Computed properties of RhSiS (P21/c)

RhSiS was derived from RhSnS (P21/c) by replacing Sn by Si.

Method
Structure relaxed by r2SCAN in the program VASP. Relaxed separately: PBEsol (VASP) and the machine-learned potential MACE-MPA-0.

Computing times, on virtual CPUs of a shared AMD EPYC server
Method | k-points | One run
r2SCAN (VASP) | 6×5×6 | not given
r2SCAN (GPAW) | 6×5×6 | 4.6 min on 8 CPUs
PBEsol (VASP) | 6×5×6 | not given
MACE-MPA-0 | n/a | under 1 s on 1 CPU
One run is the wall time to compute the 12-atom cell from scratch, at fixed geometry with those k-points, plus any analysis of its bands, orbitals and charges, which differs between methods.

The formation energy's elemental references include the S8 molecule. The density of states is a broadened average over interpolated bands, and can be 20% or more from the value at the Fermi level itself.

Structure
{"space_group": "P21/c (No. 14)", "abc_angstrom": [5.786, 5.865, 5.849], "angles": [90, 109.67, 90], "sites": [["S", "4e", 0.165, 0.6196, 0.303], ["Rh", "4e", 0.2255, 0.0044, 0.2009], ["Si", "4e", 0.3555, 0.3765, 0.1212]]}

Stability
At 0 K, MACE-MPA-0 finds no imaginary vibration at the zone centre.

Properties
Formation energy (eV/atom): r2SCAN gives −0.636, PBEsol gives −0.673, MACE-MPA-0 gives −0.569
Volume per atom (Å³): r2SCAN gives 15.57, PBEsol gives 15.24, MACE-MPA-0 gives 15.98
Bulk modulus (GPa): MACE-MPA-0 gives 99
Density of states within 0.4 eV of E_F (states/eV per atom): r2SCAN gives 0.18, PBEsol gives 0.18

It has no band gap in r2SCAN, and the states at the Fermi level are mainly Rh d and S p.